Relaxed structures: MoSi2O6

Films of MoSi2O6 with (001) faces were cut to different thicknesses. Each has the bulk's composition, and bare surfaces. Indices refer to the conventional cell of the ordered crystal (C2/c). The in-plane lattice was held at the bulk's, and all atoms relaxed.

MoSi2O6 (C2/c), relaxed in HSE06:
{"group": "C2/c", "cell": {"a": 9.833, "b": 8.497, "c": 5.122, "beta": 108.77}, "sites": [["Mo", "4e", 0, 0.0696, 0.75], ["O", "8f", 0.1238, 0.2289, 0.6788], ["O", "8f", 0.1324, 0.0915, 0.163], ["O", "8f", 0.1379, 0.4947, 0.9495], ["Si", "8f", 0.189, 0.403, 0.725]]}

MoSi2O6 (C2/c), relaxed in r2SCAN:
{"group": "C2/c", "cell": {"a": 9.833, "b": 8.517, "c": 5.135, "beta": 108.65}, "sites": [["Mo", "4e", 0, 0.0704, 0.75], ["O", "8f", 0.124, 0.2296, 0.6762], ["O", "8f", 0.1333, 0.0919, 0.1643], ["O", "8f", 0.137, 0.4923, 0.9516], ["Si", "8f", 0.1885, 0.4037, 0.7248]]}

The (001) surface of MoSi2O6 (C2/c), 4.9 Å film, relaxed in HSE06:
18
Lattice="6.4969 -0.0118 0 -0.928 6.4303 0 0 0 17.3977" pbc="T T F"
O 0.566 5.007 6.206
O 0.508 2.095 6.42
O 2.804 3.365 6.667
Si 1.162 3.609 6.8
Mo 0.965 0.345 7.06
O 2.612 1.099 7.546
Si 3.388 2.469 7.961
O 0.899 3.753 8.402
O 4.664 1.637 8.716
O -0.337 5.859 8.682
O 3.428 3.743 8.996
Si 0.939 5.027 9.436
O 1.716 6.397 9.851
Mo 4.29 0.72 10.338
Si 3.165 3.887 10.598
O 1.524 4.131 10.731
O 3.819 5.4 10.978
O 3.761 2.489 11.192

The (001) surface of MoSi2O6 (C2/c), 4.9 Å film, relaxed in PBEsol:
18
Lattice="6.5096 0.0015 0 -0.9166 6.4448 0 0 0 17.3977" pbc="T T F"
O 0.745 4.997 6.217
O 0.698 1.988 6.446
O 2.939 3.381 6.671
Si 1.287 3.522 6.81
Mo 1.24 0.215 7.161
O 2.848 1.068 7.611
Si 3.53 2.538 7.998
O 0.887 3.671 8.391
O -0.497 5.759 8.6
O 4.849 1.765 8.798
O 3.464 3.853 9.006
Si 0.821 4.986 9.399
O 2.42 0.011 9.786
Mo 4.028 0.864 10.236
Si 3.065 4.002 10.587
O 1.412 4.142 10.726
O 3.653 5.535 10.951
O 3.606 2.527 11.181

The (001) surface of MoSi2O6 (C2/c), 4.9 Å film, relaxed in r2SCAN:
18
Lattice="6.5042 -0.0061 0 -0.9234 6.4383 0 0 0 17.3977" pbc="T T F"
O 0.602 5.023 6.283
O 0.549 2.064 6.498
O 2.817 3.387 6.647
Si 1.179 3.582 6.848
Mo 1.066 0.304 7.196
O 2.729 1.104 7.58
Si 3.492 2.515 7.911
O 0.883 3.729 8.442
O 4.815 1.717 8.65
O -0.476 5.793 8.747
O 3.456 3.78 8.956
Si 0.847 4.994 9.487
O 1.61 6.406 9.818
Mo 4.196 0.768 10.202
Si 3.16 3.928 10.55
O 1.521 4.122 10.751
O 3.789 5.446 10.9
O 3.737 2.487 11.115

The (001) surface of MoSi2O6 (C2/c), 7.3 Å film, relaxed in HSE06:
27
Lattice="6.4969 -0.0118 0 -0.928 6.4303 0 0 0 19.8285" pbc="T T F"
O 2.089 4.392 6.33
O -0.41 5.431 6.651
O 2.331 1.034 6.843
O 0.089 2.589 6.914
Si 0.739 4.146 6.987
Mo 0.379 0.751 7.114
O 4.867 0.71 7.986
Si 3.311 1.22 8.043
O 3.333 2.692 8.733
O 0.691 4.331 8.671
O 0.386 0.247 9.068
O 2.95 0.145 9.388
Si 0.668 5.629 9.567
Mo 5.05 0.202 9.914
Si 3.617 3.071 10.262
O 4.362 4.545 10.44
O 4.825 2.021 10.76
O 0.333 5.295 11.095
O 2.328 2.911 11.158
O 5.578 0.092 11.842
Si 5.376 5.054 11.786
Mo 5.325 2.086 12.715
Si 2.138 2.932 12.842
O 0.688 2.069 12.915
O 5.33 4.058 12.986
O 3.572 1.976 13.178
O 2.191 4.304 13.499

The (001) surface of MoSi2O6 (C2/c), 7.3 Å film, relaxed in PBEsol:
27
Lattice="6.5096 0.0015 0 -0.9166 6.4448 0 0 0 19.8285" pbc="T T F"
O 2.109 4.435 6.339
O -0.396 5.474 6.603
O 0.087 2.611 6.847
O 2.331 1.038 6.857
Si 0.73 4.178 6.971
Mo 0.399 0.782 7.132
O 4.911 0.707 7.927
Si 3.35 1.196 8.061
O 3.345 2.693 8.731
O 0.63 4.323 8.662
O 0.392 0.286 9.038
O 2.956 0.108 9.38
Si 0.66 5.64 9.555
Mo 5.062 0.215 9.914
Si 3.628 3.065 10.273
O 4.337 4.559 10.449
O 4.875 2.046 10.79
O 0.332 5.308 11.097
O 2.328 2.85 11.166
Si 5.358 5.103 11.767
O 5.571 0.134 11.902
Mo 5.365 2.123 12.697
Si 2.171 2.928 12.858
O 0.71 2.071 12.982
O 5.346 4.072 12.972
O 3.612 1.997 13.225
O 2.23 4.329 13.49

The (001) surface of MoSi2O6 (C2/c), 7.3 Å film, relaxed in r2SCAN:
27
Lattice="6.5042 -0.0061 0 -0.9234 6.4383 0 0 0 19.8285" pbc="T T F"
O 2.11 4.42 6.364
O -0.394 5.446 6.61
O 2.325 1.047 6.853
O 0.083 2.611 6.863
Si 0.736 4.162 6.984
Mo 0.38 0.766 7.105
O 4.882 0.711 7.933
Si 3.331 1.206 8.049
O 3.343 2.684 8.74
O 0.65 4.326 8.666
O 0.399 0.262 9.032
O 2.942 0.125 9.37
Si 0.663 5.634 9.558
Mo 5.06 0.211 9.914
Si 3.621 3.068 10.271
O 4.35 4.54 10.459
O 4.844 2.043 10.796
O 0.323 5.304 11.088
O 2.328 2.871 11.163
Si 5.365 5.079 11.78
O 5.58 0.106 11.895
Mo 5.346 2.095 12.724
Si 2.153 2.932 12.845
O 0.71 2.067 12.966
O 5.349 4.06 12.976
O 3.584 1.995 13.219
O 2.215 4.328 13.465

The (001) surface of MoSi2O6 (C2/c), 9.7 Å film, relaxed in HSE06:
36
Lattice="6.4969 -0.0118 0 -0.928 6.4303 0 0 0 22.2594" pbc="T T F"
O 1.334 4.317 6.058
Si 0.381 4.244 7.232
O 5.632 5.476 7.233
O 1.906 0.833 7.339
O -0.179 2.62 7.532
Mo 0.017 0.8 7.764
O 4.56 0.598 8.022
Si 3.104 1.193 8.276
O 3.192 2.768 8.508
O 0.906 4.578 8.794
O 0.625 0.44 9.597
O 4.331 4.9 9.632
O 3.013 0.35 9.821
Si 3.785 3.451 9.833
Si 0.838 5.702 9.897
Mo 5.17 0.379 10.055
O 4.97 2.416 10.343
O 2.56 3.41 10.906
O 0.526 5.163 11.354
O 4.613 6.145 11.916
Mo 5.341 1.752 12.205
O 1.001 1.793 12.439
Si 2.248 2.871 12.363
Si -0.7 5.122 12.426
O 5.252 3.661 12.628
O 3.388 1.703 12.663
O 2.18 3.995 13.466
O -0.106 5.805 13.752
Si 0.91 0.95 13.984
O 5.951 1.533 14.238
Mo 3.997 1.342 14.495
O 3.265 5.953 14.728
O 2.108 1.31 14.921
O 3.95 3.085 15.027
Si 2.705 4.329 15.028
O 1.751 4.256 16.202

The (001) surface of MoSi2O6 (C2/c), 9.7 Å film, relaxed in PBEsol:
36
Lattice="6.5096 0.0015 0 -0.9166 6.4448 0 0 0 22.2594" pbc="T T F"
O 1.34 4.289 6.067
O 1.898 0.81 7.331
Si 0.38 4.227 7.262
O 5.651 5.452 7.261
O -0.193 2.622 7.57
Mo 0.009 0.776 7.791
O 4.557 0.563 7.983
Si 3.104 1.189 8.271
O 3.214 2.778 8.47
O 0.948 4.574 8.818
O 0.646 0.462 9.622
O 4.373 4.9 9.612
O 3.032 0.361 9.836
Si 3.807 3.448 9.819
Si 0.864 5.713 9.918
Mo 5.177 0.366 9.999
O 4.975 2.401 10.357
O 2.552 3.428 10.872
O 0.558 5.173 11.388
O 4.645 6.202 11.903
Mo 5.359 1.791 12.261
Si 2.246 2.889 12.341
O 0.994 1.796 12.423
Si -0.697 5.153 12.44
O 3.38 1.694 12.637
O 5.246 3.702 12.647
O 2.161 4.028 13.441
O -0.105 5.823 13.789
Si 0.922 0.967 13.988
O 5.978 1.594 14.276
Mo 4.017 1.38 14.468
O 3.303 5.98 14.689
O 2.128 1.346 14.929
O 3.968 3.15 14.998
Si 2.729 4.374 14.997
O 1.769 4.312 16.192

The (001) surface of MoSi2O6 (C2/c), 9.7 Å film, relaxed in r2SCAN:
36
Lattice="6.5042 -0.0061 0 -0.9234 6.4383 0 0 0 22.2594" pbc="T T F"
O 1.345 4.294 6.099
O 1.894 0.82 7.32
Si 0.374 4.225 7.272
O 5.639 5.439 7.252
O -0.202 2.627 7.564
Mo 0.002 0.778 7.773
O 4.541 0.571 7.974
Si 3.095 1.187 8.254
O 3.195 2.763 8.482
O 0.921 4.576 8.824
O 0.638 0.446 9.61
O 4.336 4.89 9.611
O 3.013 0.36 9.813
Si 3.785 3.441 9.816
Si 0.851 5.712 9.917
Mo 5.166 0.365 10.016
O 4.962 2.413 10.347
O 2.548 3.406 10.879
O 0.548 5.182 11.38
O 4.639 6.168 11.912
Mo 5.358 1.778 12.244
Si 2.245 2.876 12.342
O 1.007 1.789 12.446
Si -0.688 5.147 12.444
O 3.382 1.703 12.649
O 5.265 3.691 12.648
O 2.175 4.011 13.435
O -0.098 5.824 13.778
Si 0.925 0.962 14.005
O 5.984 1.572 14.285
Mo 4.018 1.371 14.486
O 3.299 5.96 14.695
O 2.126 1.329 14.939
O 3.961 3.142 15.007
Si 2.722 4.363 14.988
O 1.752 4.294 16.161
